Relaxed structures: SmMnSi

Films of SmMnSi with (100) faces were cut to different thicknesses. Each has the bulk's composition, and bare surfaces. The in-plane lattice was held at the bulk's, and all atoms relaxed.

SmMnSi (P4/nmm), spin-polarized, relaxed in r2SCAN (doubtful):
{"group": "P4/nmm", "origin": 2, "cell": {"a": 4.231, "c": 7.12}, "sites": [["Mn", "2a", 0.25, 0.75, 0], ["Si", "2c", 0.25, 0.25, 0.1986], ["Sm", "2c", 0.25, 0.25, 0.6536]]}

The (100) surface of SmMnSi (P4/nmm), 3.9 Å film, spin-polarized, relaxed in PBEsol:
6
Lattice="3.9129 0 0 0 7.2082 0 0 0 14.9565" pbc="T T F"
Sm 0 4.703 6.286
Mn 1.956 0.22 6.633
Si 0 1.542 6.69
Si 1.956 5.667 8.266
Mn 0 6.988 8.323
Sm 1.956 2.506 8.67

The (100) surface of SmMnSi (P4/nmm), 5.9 Å film, spin-polarized, relaxed in PBEsol:
9
Lattice="3.9129 0 0 0 7.2082 0 0 0 16.9131" pbc="T T F"
Sm 0 5.06 6.21
Si 0 1.206 6.52
Mn 1.956 0.059 6.954
Sm 1.956 2.527 8.457
Si 1.956 5.488 8.457
Mn 0 7.029 8.457
Mn 1.956 0.059 9.959
Si 0 1.206 10.393
Sm 0 5.06 10.703

The (100) surface of SmMnSi (P4/nmm), 7.8 Å film, spin-polarized, relaxed in PBEsol:
12
Lattice="3.9129 0 0 0 7.2082 0 0 0 18.8696" pbc="T T F"
Sm 0 5.142 6.306
Si 0 1.189 6.558
Mn 1.956 0.061 6.947
Sm 1.956 2.608 8.292
Si 1.956 5.63 8.574
Mn 0 7.116 8.633
Mn 1.956 0.093 10.236
Si 0 1.578 10.295
Sm 0 4.6 10.578
Mn 0 7.147 11.922
Si 1.956 6.019 12.312
Sm 1.956 2.066 12.564
